Trigonal Ni5Pd from first principles

This crystal was derived from Co5Pd (P-3m1; itself made from Co by substitution) by replacing Co by Ni.

The DFT code relaxed the cell in PBEsol, with the DFT code's soft PAW datasets, plane waves to 420 eV, Gaussian smearing of 0.1 eV. A copy was also relaxed with the machine-learned potential MACE-MPA-0.

Computing times, on virtual CPUs of a shared Intel Xeon (Granite Rapids) server
Method | k-points | One run
PBEsol | 15×15×2 | 1.7 min on 6 CPUs
MACE-MPA-0 | n/a | under 1 s on 1 CPU
One run is the wall time to compute the 12-atom cell from scratch, at fixed geometry with those k-points, plus any analysis of its bands, orbitals and charges, which differs between methods.

The density of states is a broadened average over interpolated bands, and can be 20% or more from the value at the Fermi level itself. The spins were started parallel, and another order may lie lower.

Property | PBEsol | MACE-MPA-0
Formation energy (eV/atom) | 0.090 | 0.073
Spin moment per atom (μB) | 0.58 | n/a
Volume per atom (Å³) | 11.27 | 11.81
Bulk modulus (GPa) | n/a | 192
Density of states within 0.4 eV of E_F (states/eV per atom) | 1.63 | n/a

It has no band gap in PBEsol, and the states at the Fermi level are mainly Ni d. r2SCAN in a DFT program has no result, as it didn't converge within the allowed steps.

At 0 K, MACE-MPA-0 finds no imaginary vibration at the zone centre. In PBEsol it is unstable against its elements.

The crystal is trigonal (P-3m1). Its primitive cell in extended XYZ format, in Å:
12
Lattice="2.1897 0 -1.2642 -2.1897 0 -1.2642 0 24.4213 0" pbc="T T T"
Ni -0.73 23.442 -1.264
Ni 0.73 0.979 -1.264
Ni -0.73 2.937 -1.264
Ni 0.73 4.896 -1.264
Ni -0.73 6.858 -1.264
Ni 0.73 8.805 -1.264
Ni -0.73 15.616 -1.264
Ni 0.73 17.563 -1.264
Ni -0.73 19.525 -1.264
Ni 0.73 21.484 -1.264
Pd -0.73 10.989 -1.264
Pd 0.73 13.432 -1.264